Monoclinic CrSbBi from first principles

CrSbBi was built from MoSbBi (C2/m) by replacing Mo by Cr.

How was it computed?
r2SCAN+rVV10: meta-GGA DFT (VASP), gave the structure
HSE06: hybrid DFT (VASP), at the r2SCAN+rVV10 geometry
rev-vdW-DF2: plane-wave DFT (VASP), relaxed for itself

Computing times, on virtual CPUs of a shared Intel Xeon server
Method | k-points | One run
r2SCAN+rVV10 (VASP) | 11×11×3 | not given
rev-vdW-DF2 (VASP) | 11×11×3 | not given
TM (VASP) | 11×11×3 | not given
HSE06 (VASP) | 10×10×2 | not given
PBEsol+DMFT (w2dynamics) | 12×12×2 | 6.7 min on 8 CPUs
One run is the wall time to compute the 6-atom cell from scratch, at fixed geometry with those k-points, plus any analysis of its bands, orbitals and charges, which differs between methods. HSE06 (VASP) takes its exact exchange from every second k-point along each axis. DMFT's k-points and times are for primitive cells, which can have fewer atoms, and one run covers its bands and all the iterations of its loop.

To within 0.02 Å, the relaxed crystal has the higher symmetry I4/mmm. In a test of crystals so near a higher symmetry, about one in twenty had stopped over 1 meV per atom short of its minimum. The properties listed below are for a state with no moment on Cr. HSE06 tends to make a metal's bands too wide and its moments too large, so a GGA is often nearer to measurement. The density of states is a broadened average over interpolated bands, and can be 20% or more from the value at the Fermi level itself.

Where are the atoms?
data_CrSbBi
_symmetry_space_group_name_H-M 'C2/m'
_symmetry_Int_Tables_number 12
_cell_length_a 4.428
_cell_length_b 4.428
_cell_length_c 14.505
_cell_angle_alpha 90
_cell_angle_beta 98.76
_cell_angle_gamma 90
loop_
_atom_site_label
_atom_site_fract_x
_atom_site_fract_y
_atom_site_fract_z
Cr1 0.2308 0 0.4617
Sb1 0.3291 0 0.6583
Bi1 0.0541 0 0.1075

What does the calculation predict?
Method | Formation energy (eV/atom) | Volume per atom (Å³) | Density of states at E_F (states/eV per atom)
r2SCAN+rVV10 | 0.272 | 23.43 | 0.61
HSE06 | n/a | n/a | 0.42
rev-vdW-DF2 | 0.168 | 23.43 | 0.70

It has no band gap in r2SCAN+rVV10, and the states at the Fermi level are mainly Cr d. It has none in HSE06 either. Dynamical mean-field theory (PBEsol+DMFT in w2dynamics; U = 4.5 eV and J = 0.7 eV on Cr d; a static U of 2 eV on Sb p) describes the paramagnet at 600 K. Such results depend on U and J, and some true Mott insulators stay metals. The paramagnet is a Fermi liquid. It has a mass enhancement of 1.4 and no large unscreened d moment.

What is known of its stability?
In r2SCAN+rVV10 it is unstable against its elements.